Tetragonal CaPdAlSi2 from first principles

The starting structure is a calculated one from the Alexandria database (agm005019306).

How was it computed?
We optimised the atoms and lattice with plane-wave r2SCAN in our DFT code, keeping the symmetry. For comparison we relaxed it with PBEsol (our DFT code), the machine-learned potential MACE-MPA-0 and N12 (VASP).

Computing times, on virtual CPUs of a shared AMD EPYC server
Method | k-points | One run
r2SCAN (our DFT code) | 10×10×10 | 41 s on 1 CPU
r2SCAN (VASP) | 10×10×10 | not given
PBEsol (our DFT code) | 10×10×10 | 29 s on 1 CPU
N12 (VASP) | 10×10×10 | not given
r2SCAN (our DFT code, second run) | 10×10×10 | 29 s on 1 CPU
HSE06 (our DFT code) | 10×10×10 | 46 s on 8 CPUs
MACE-MPA-0 | n/a | under 1 s on 1 CPU
One run is the wall time to compute the 5-atom cell from scratch, at fixed geometry with those k-points, plus any analysis of its bands, orbitals and charges, which differs between methods.

N12 is a nonseparable gradient functional of the Minnesota family, fitted to molecules and solids. The density of states is a broadened average over interpolated bands, and can be 20% or more from the value at the Fermi level itself.

Where are the atoms?
The crystal is tetragonal (I-4m2). Its primitive cell in POSCAR format:
CaPdAlSi2
1.0
-4.0814 0 0
0 4.0814 0
-2.0407 -2.0407 -5.2629
Al Si Ca Pd
1 2 1 1
Direct
0.25 0.25 0.5
0.3886 0.6114 0.2228
0.6114 0.3886 0.7772
0 0 0
0.75 0.75 0.5

What does the calculation predict?
Property | Method and value
Formation energy (eV/atom) | r2SCAN gives −0.659, PBEsol gives −0.672, MACE-MPA-0 gives −0.633, N12 gives −0.682
Volume per atom (Å³) | r2SCAN gives 17.53, PBEsol gives 17.21, MACE-MPA-0 gives 17.60, N12 gives 16.75
Bulk modulus (GPa) | PBEsol gives 102, MACE-MPA-0 gives 97
Density of states at E_F (states/eV per atom) | r2SCAN gives 0.21, PBEsol gives 0.22, N12 gives 0.21
Shear modulus (GPa) | PBEsol gives 56, MACE-MPA-0 gives 43
Debye temperature from elasticity (K) | PBEsol gives 456, MACE-MPA-0 gives 405
Highest phonon at Γ (cm⁻¹) | PBEsol gives 453, MACE-MPA-0 gives 400

It has no band gap in r2SCAN. It has none in HSE06 either.

What is known of its stability?
At 0 K, PBEsol finds no imaginary vibration at the zone centre.